Relaxed structures: Mo6AgS8

A uniaxial stress strained Mo6AgS8 along [1-100]. Positive strain is tensile. Indices refer to the conventional cell of the ordered crystal (R-3). The atoms and the rest of the lattice relaxed, so that the only stress is the imposed one.

Mo6AgS8 (R-3), relaxed in PBE (VASP):
{"group": "R-3", "cell": {"a": 9.416, "c": 10.827}, "sites": [["Ag", "3a", 0, 0, 0], ["Mo", "18f", 0.015, 0.1745, 0.3923], ["S", "6c", 0, 0, 0.2224], ["S", "18f", 0.0201, 0.3844, 0.2522]]}

Mo6AgS8 (R-3), -0.75% uniaxial strain along [1-100], relaxed in PBE (VASP):
{"group": "P-1", "cell": {"a": 6.508, "b": 6.523, "c": 6.524, "alpha": 92.77, "beta": 91.96, "gamma": 91.97}, "sites": [["Ag", "1a", 0, 0, 0], ["Mo", "2i", 0.2177, 0.5522, 0.4083], ["Mo", "2i", 0.4075, 0.2173, 0.5516], ["Mo", "2i", 0.4475, 0.5935, 0.7824], ["S", "2i", 0.1316, 0.3852, 0.7286], ["S", "2i", 0.2235, 0.2215, 0.2226], ["S", "2i", 0.2708, 0.8692, 0.6182], ["S", "2i", 0.3835, 0.728, 0.1338]]}

Mo6AgS8 (R-3), +0.75% uniaxial strain along [1-100], relaxed in PBE (VASP):
{"group": "P-1", "cell": {"a": 6.527, "b": 6.528, "c": 6.544, "alpha": 92.74, "beta": 92.77, "gamma": 91.95}, "sites": [["Ag", "1a", 0, 0, 0], ["Mo", "2i", 0.2185, 0.5522, 0.4071], ["Mo", "2i", 0.4081, 0.218, 0.5513], ["Mo", "2i", 0.4484, 0.5937, 0.7822], ["S", "2i", 0.1335, 0.3851, 0.7261], ["S", "2i", 0.2233, 0.2222, 0.2213], ["S", "2i", 0.2727, 0.8693, 0.6164], ["S", "2i", 0.3819, 0.7268, 0.1328]]}

Mo6AgS8 (R-3), +1.5% uniaxial strain along [1-100], relaxed in PBE (VASP):
{"group": "P-1", "cell": {"a": 6.529, "b": 6.532, "c": 6.563, "alpha": 93.09, "beta": 93.19, "gamma": 91.54}, "sites": [["Ag", "1a", 0, 0, 0], ["Mo", "2i", 0.2195, 0.5525, 0.4068], ["Mo", "2i", 0.4088, 0.2181, 0.5507], ["Mo", "2i", 0.4486, 0.5946, 0.7821], ["S", "2i", 0.1348, 0.3867, 0.7246], ["S", "2i", 0.2242, 0.2219, 0.2202], ["S", "2i", 0.273, 0.8708, 0.6162], ["S", "2i", 0.3807, 0.7262, 0.1331]]}

Mo6AgS8 (R-3), +1.5% uniaxial strain along [1-100], other dimensions held, relaxed in PBE (VASP):
{"group": "P-1", "cell": {"a": 6.542, "b": 6.542, "c": 6.593, "alpha": 92.92, "beta": 92.92, "gamma": 92.05}, "sites": [["Ag", "1a", 0, 0, 0], ["Mo", "2i", 0.2189, 0.4078, 0.551], ["Mo", "2i", 0.4055, 0.5517, 0.2184], ["Mo", "2i", 0.4482, 0.7796, 0.593], ["S", "2i", 0.1308, 0.7255, 0.3843], ["S", "2i", 0.2213, 0.2239, 0.2218], ["S", "2i", 0.275, 0.6168, 0.8667], ["S", "2i", 0.3864, 0.1334, 0.7238]]}
